Hexagonal RuCu3 from first principles

This crystal was derived from NiCu3 (P-6m2; itself made from Cu by substitution) by replacing Ni by Ru.

Method
The geometry is from PBEsol (Quantum ESPRESSO, 45 Ry cutoff) under symmetry constraints. Single-point runs followed with r2SCAN (VASP). Values from the machine-learned potential MACE-MPA-0 follow a separate relaxation.

Computing times, on virtual CPUs of a shared server
Method | k-points | One run
PBEsol (Quantum ESPRESSO) | 17×17×5 | 93 s on 4 CPUs
r2SCAN (VASP) | 17×17×5 | not given
MACE-MPA-0 | n/a | under 1 s on 1 CPU
One run is the wall time to compute the 4-atom cell from scratch, at fixed geometry with those k-points, plus any analysis of its bands, orbitals and charges, which differs between methods.

The density of states is a broadened average over interpolated bands, and can be 20% or more from the value at the Fermi level itself. The Fermi velocity is from interpolated bands, which at times puts it 10 to 20% too low.

Structure
The crystal is hexagonal (P-6m2). Its primitive cell in POSCAR format:
RuCu3
1.0
2.5705 0 0
-1.2852 2.2261 0
0 0 8.413
Ru Cu
1 3
Direct
0 0 0
0.3333 0.6667 0.2573
0 0 0.5
0.3333 0.6667 0.7427

Stability
At 0 K, MACE-MPA-0 finds no imaginary vibration in a supercell of 64 atoms. In PBEsol it is unstable against its elements.

Properties
Formation energy (eV/atom): PBEsol gives 0.181, MACE-MPA-0 gives 0.156
Volume per atom (Å³): PBEsol gives 12.04, MACE-MPA-0 gives 12.62
Bulk modulus (GPa): MACE-MPA-0 gives 159
Density of states at E_F (states/eV per atom): PBEsol gives 0.78, r2SCAN gives 0.70
Mean Fermi velocity (10⁵ m/s): PBEsol gives 4.4, r2SCAN gives 4.8

It has no band gap in PBEsol, and the states at the Fermi level are mainly Ru d and Cu d.